Relaxed structures: Hf4ZrSe6Te4

One point defect at a time was put into Hf4ZrSe6Te4: Te vacancy (site 3 of 4); Se interstitial; O interstitial. The perfect cell has 45 atoms. Its lattice was held, and the atoms relaxed.

Hf4ZrSe6Te4 (P3m1), relaxed in rVV10:
{"group": "P3m1", "cell": {"a": 3.877, "c": 32.395}, "sites": [["Hf", "1a", 0, 0, 0.2014], ["Hf", "1a", 0, 0, 0.5927], ["Hf", "1a", 0, 0, 0.795], ["Hf", "1a", 0, 0, 0.9974], ["Se", "1b", "1/3", "2/3", 0.2494], ["Se", "1b", "1/3", "2/3", 0.453], ["Se", "1c", "2/3", "1/3", 0.1534], ["Se", "1c", "2/3", "1/3", 0.5463], ["Se", "1c", "2/3", "1/3", 0.7485], ["Se", "1c", "2/3", "1/3", 0.9509], ["Te", "1b", "1/3", "2/3", 0.0553], ["Te", "1b", "1/3", "2/3", 0.6507], ["Te", "1b", "1/3", "2/3", 0.8529], ["Te", "1c", "2/3", "1/3", 0.3471], ["Zr", "1a", 0, 0, 0.4061]]}

A neutral Te vacancy (site 3 of 4) in Hf4ZrSe6Te4 (P3m1), 45-atom cell, relaxed in r2SCAN+D3(BJ):
{"group": "P31m", "cell": {"a": 6.652, "c": 32.288}, "sites": [["Hf", "3c", 0, 0.6662, 0.4068], ["Hf", "3c", 0, 0.6666, 0.7989], ["Hf", "3c", 0, 0.6667, 0.2049], ["Hf", "3c", 0, "2/3", 0.0027], ["Se", "1a", 0, 0, 0.0484], ["Se", "1a", 0, 0, 0.2505], ["Se", "1a", 0, 0, 0.4522], ["Se", "1a", 0, 0, 0.8459], ["Se", "2b", "1/3", "2/3", 0.0484], ["Se", "2b", "1/3", "2/3", 0.2505], ["Se", "2b", "1/3", "2/3", 0.4526], ["Se", "2b", "1/3", "2/3", 0.8459], ["Se", "3c", 0, 0.3008, 0.5483], ["Se", "3c", 0, 0.333, 0.7517], ["Te", "2b", "1/3", "2/3", 0.6537], ["Te", "3c", 0, 0.3332, 0.35], ["Te", "3c", 0, 0.3333, 0.9459], ["Te", "3c", 0, 0.3333, 0.148], ["Zr", "3c", 0, 0.616, 0.5921]]}

A neutral Te vacancy (site 3 of 4) in Hf4ZrSe6Te4 (P3m1), 45-atom cell, relaxed in rVV10:
{"group": "P31m", "cell": {"a": 6.715, "c": 32.395}, "sites": [["Hf", "3c", 0, 0.6661, 0.4069], ["Hf", "3c", 0, 0.6665, 0.7989], ["Hf", "3c", 0, 0.6667, 0.2049], ["Hf", "3c", 0, "2/3", 0.0027], ["Se", "1a", 0, 0, 0.0492], ["Se", "1a", 0, 0, 0.2514], ["Se", "1a", 0, 0, 0.4531], ["Se", "1a", 0, 0, 0.8468], ["Se", "2b", "1/3", "2/3", 0.0492], ["Se", "2b", "1/3", "2/3", 0.2514], ["Se", "2b", "1/3", "2/3", 0.4536], ["Se", "2b", "1/3", "2/3", 0.8468], ["Se", "3c", 0, 0.3014, 0.5477], ["Se", "3c", 0, 0.3329, 0.7507], ["Te", "2b", "1/3", "2/3", 0.655], ["Te", "3c", 0, 0.3332, 0.3491], ["Te", "3c", 0, 0.3333, 0.9448], ["Te", "3c", 0, 0.3333, 0.147], ["Zr", "3c", 0, 0.6156, 0.5924]]}

A neutral Se interstitial in Hf4ZrSe6Te4 (P3m1), 45-atom cell, relaxed in r2SCAN+D3(BJ):
46
Lattice="5.761 3.3261 0 5.761 -3.3261 0 0 0 -32.2876" pbc="T T T"
Hf 7.355 -0.146 -32.208
Hf 3.504 -0.055 -31.553
Hf 5.522 3.01 -31.566
Se 5.542 -1.265 -30.408
Se 9.117 -1.142 -30.284
Se 7.415 1.856 -30.272
Te 7.479 -2.309 -27.243
Te 5.556 1.02 -27.245
Te 9.41 1.025 -27.241
Hf 3.646 -0.083 -25.414
Hf 7.489 -0.083 -25.428
Hf 11.328 -0.084 -25.415
Se 5.572 -1.189 -23.954
Se 9.406 -1.189 -23.953
Se 7.489 2.131 -23.953
Te 7.605 -2.213 -20.924
Te 5.684 1.114 -20.924
Te 9.525 1.114 -20.924
Hf 3.77 0.009 -19.098
Hf 7.611 0.009 -19.099
Hf 11.451 0.009 -19.098
Se 5.692 -1.098 -17.637
Se 9.533 -1.098 -17.637
Se 7.612 2.228 -17.637
Se 3.902 -2.11 -14.746
Se 7.743 -2.109 -14.745
Se 5.823 1.217 -14.746
Zr 5.824 -3.217 -13.262
Zr 3.904 0.109 -13.262
Zr 7.745 0.109 -13.26
Te 1.991 -0.994 -11.4
Te 5.831 -0.995 -11.401
Te 9.672 -0.995 -11.4
Se 4.033 -2.008 -8.373
Se 7.858 -2.001 -8.38
Se 5.95 1.306 -8.38
Hf 5.945 -3.133 -6.861
Hf 4.015 0.218 -6.866
Hf 7.873 0.211 -6.887
Se 2.108 -0.881 -5.368
Se 9.803 -0.91 -5.355
Se 5.937 -0.904 -5.339
Te 7.727 0.247 -2.754
Te 3.983 -2.153 -1.265
Te 1.632 0.575 -1.265
Se 5.179 1.061 -0.963

A neutral Se interstitial in Hf4ZrSe6Te4 (P3m1), 45-atom cell, relaxed in rVV10:
46
Lattice="5.8152 3.3574 0 5.8152 -3.3574 0 0 0 -32.3954" pbc="T T T"
Hf 7.433 -0.133 -32.313
Hf 3.562 -0.044 -31.673
Hf 5.587 3.065 -31.687
Se 5.612 -1.258 -30.476
Se 9.224 -1.143 -30.369
Se 7.498 1.895 -30.361
Te 7.55 -2.325 -27.37
Te 5.61 1.036 -27.372
Te 9.501 1.041 -27.368
Hf 3.682 -0.077 -25.503
Hf 7.562 -0.077 -25.517
Hf 11.437 -0.079 -25.503
Se 5.627 -1.194 -24.011
Se 9.497 -1.194 -24.01
Se 7.562 2.158 -24.01
Te 7.673 -2.235 -21.021
Te 5.734 1.123 -21.021
Te 9.611 1.123 -21.021
Hf 3.804 0.009 -19.157
Hf 7.68 0.009 -19.157
Hf 11.557 0.009 -19.157
Se 5.743 -1.109 -17.666
Se 9.62 -1.109 -17.666
Se 7.682 2.248 -17.666
Se 3.939 -2.134 -14.81
Se 7.816 -2.134 -14.81
Se 5.878 1.223 -14.81
Zr 5.879 -3.252 -13.3
Zr 3.941 0.105 -13.3
Zr 7.817 0.105 -13.298
Te 2.011 -1.008 -11.403
Te 5.886 -1.009 -11.404
Te 9.765 -1.008 -11.403
Se 4.063 -2.04 -8.415
Se 7.92 -2.034 -8.424
Se 5.994 1.304 -8.425
Hf 5.988 -3.181 -6.865
Hf 4.037 0.209 -6.872
Hf 7.937 0.199 -6.909
Se 2.115 -0.9 -5.342
Se 5.976 -0.928 -5.316
Se 9.884 -0.935 -5.327
Te 7.764 0.222 -2.798
Te 4.053 -2.157 -1.341
Te 1.665 0.583 -1.318
Se 5.227 1.095 -1.019

A neutral O interstitial in Hf4ZrSe6Te4 (P3m1), 45-atom cell, relaxed in r2SCAN+D3(BJ):
46
Lattice="5.761 3.3261 0 5.761 -3.3261 0 0 0 -32.2876" pbc="T T T"
Hf 7.343 -0.201 -32.096
Hf 3.852 -0.116 -31.761
Hf 5.695 2.809 -31.822
Se 5.683 -1.536 -30.453
Se 9.291 -1.198 -30.438
Se 7.701 1.911 -30.404
Te 1.843 0.982 -27.336
Te 5.68 0.985 -27.343
Te 9.529 0.986 -27.329
Hf 3.765 -0.118 -25.507
Hf 7.605 -0.118 -25.515
Hf 5.685 3.207 -25.507
Se 5.688 -1.225 -24.042
Se 3.763 2.1 -24.042
Se 7.605 2.098 -24.042
Te 7.634 -2.21 -20.978
Te 5.714 1.116 -20.978
Te 9.554 1.116 -20.978
Hf 3.795 0.013 -19.15
Hf 7.635 0.013 -19.15
Hf 11.476 0.013 -19.15
Se 5.716 -1.095 -17.687
Se 9.556 -1.095 -17.687
Se 7.636 2.231 -17.687
Se 3.826 -2.063 -14.765
Se 7.667 -2.063 -14.765
Se 5.747 1.263 -14.765
Zr 5.747 -3.171 -13.279
Zr 3.827 0.155 -13.279
Zr 7.667 0.155 -13.278
Te 1.908 -0.947 -11.415
Te 5.748 -0.947 -11.415
Te 9.589 -0.947 -11.415
Se 3.854 -1.934 -8.356
Se 7.69 -1.919 -8.358
Se 5.781 1.392 -8.357
Hf 3.855 0.295 -6.853
Hf 5.772 -3.042 -6.841
Hf 7.702 0.287 -6.846
Se 1.939 -0.797 -5.349
Se 5.763 -0.824 -5.326
Se 9.624 -0.828 -5.32
Te 7.465 0.538 -2.545
Te 4.224 -2.289 -1.63
Te 1.907 0.624 -1.366
O 5.542 0.851 -0.088

A neutral O interstitial in Hf4ZrSe6Te4 (P3m1), 45-atom cell, relaxed in rVV10:
46
Lattice="5.8152 3.3574 0 5.8152 -3.3574 0 0 0 -32.3954" pbc="T T T"
Hf 7.399 -0.201 -32.196
Hf 5.738 2.859 -31.96
Hf 3.878 -0.11 -31.889
Se 5.726 -1.546 -30.533
Se 9.377 -1.198 -30.528
Se 7.769 1.948 -30.5
Te 1.859 0.999 -27.47
Te 5.732 1.002 -27.479
Te 9.617 1.004 -27.462
Hf 3.799 -0.11 -25.601
Hf 7.674 -0.11 -25.61
Hf 5.737 3.246 -25.601
Se 5.74 -1.228 -24.105
Se 3.797 2.129 -24.105
Se 7.675 2.126 -24.105
Te 7.706 -2.235 -21.077
Te 5.767 1.123 -21.077
Te 9.644 1.123 -21.077
Hf 3.831 0.01 -19.209
Hf 7.708 0.01 -19.209
Hf 11.584 0.01 -19.209
Se 5.769 -1.109 -17.715
Se 9.646 -1.108 -17.715
Se 7.708 2.249 -17.715
Se 3.865 -2.091 -14.826
Se 7.742 -2.09 -14.826
Se 5.804 1.267 -14.826
Zr 5.804 -3.209 -13.313
Zr 3.866 0.148 -13.313
Zr 7.742 0.148 -13.311
Te 1.929 -0.963 -11.413
Te 5.805 -0.964 -11.413
Te 9.683 -0.964 -11.413
Se 3.892 -1.959 -8.394
Se 7.761 -1.945 -8.397
Se 5.835 1.398 -8.396
Hf 3.891 0.292 -6.855
Hf 7.775 0.28 -6.858
Hf 5.825 -3.08 -6.84
Se 1.956 -0.809 -5.323
Se 5.816 -0.838 -5.296
Se 9.714 -0.845 -5.289
Te 7.521 0.533 -2.575
Te 4.315 -2.296 -1.715
Te 1.939 0.634 -1.435
O 5.587 0.873 -0.108
